Magnetic moments of HoVC4 (Pbam)

The starting structure is that of TbMnB4 (Pbam), with Tb replaced by Ho, Mn replaced by V, and B replaced by C.

VASP relaxed the atoms and the lattice in PBE, with PBE PAW potentials (C, V_pv, Ho_3), a 520 eV cutoff, Gaussian smearing of 0.1 eV and 4×3×9 k-points along the computed cell's own vectors. The spins are collinear and spin–orbit coupling is left out, so no moment has an orbital part. An atom's moment is the part within a sphere round it, so the atoms' moments needn't add up to the cell's.

Computing times, on virtual CPUs of a shared server
Method | k-points | Work | Runs | Total CPU time
PBE (VASP) | 4×3×9 | 1 cell of 24 atoms, relaxed | 8 | 3.3 h
A total includes any relaxation, mostly from another method's geometry, and further runs for band edges, spin states, other properties or references, whose cells and meshes can differ.

A machine-learned potential finds that the relaxed structure, once disturbed, distorts and gains about 14 meV per atom or more. The atoms moved far, or the cell changed much in shape, as it relaxed. So its bonds may not be those of the starting structure. The 4f electrons of Ho are frozen in the core, as in Ho³⁺, so no computed moment includes theirs. By Hund's rules the free ion has 10 μB, from spin and orbit together, and a crystal's field can lower that. The PBE formation energy is against the pure elements, each relaxed by the same method, and has no fitted corrections. In a test on known compounds, such values lay typically 0.05 eV per atom from measured enthalpies, and over 0.18 in one case of ten.

Net spin moment of the 24-atom cell, without the 4f electrons of Ho: PBE gives 0.00 μB
Formation energy: PBE gives 0.306 eV/atom
Volume: PBE gives 9.42 Å³ per atom

In PBE the state given has no atom with a moment of 0.1 μB or more, and no gap or one of under 0.1 eV. Its spins started with sizes of 2.5 μB on V. The crystal was first relaxed from a start with parallel spins, and two other patterns of signs were then tried at that geometry. Both ended with much the same moments as the first. An order that wasn't tried may lie lower. The relaxation kept the symmetry of the atoms and their starting spins. Any distortions of under 0.02 Å were then averaged out.

As the formation energy is positive, the crystal is unstable against its elements in this method.

The crystal is orthorhombic, Pbam (No. 55), with a = 7.481 Å, b = 10.051 Å, c = 3.007 Å. These and the sites are of the conventional cell, and the computed one has 24 atoms.

Element | Site | Position | Spin moment in PBE, without the 4f electrons of Ho (μB)
C | 4h | 0.2556, 0.3035, 1/2 | 0.00
C | 4h | 0.3105, 0.4486, 1/2 | 0.00
C | 4h | 0.3403, 0.0450, 1/2 | 0.00
C | 4h | 0.3801, 0.1872, 1/2 | 0.00
V | 4g | 0.0864, 0.3970, 0 | 0.00
Ho | 4g | 0.0635, 0.1371, 0 | 0.00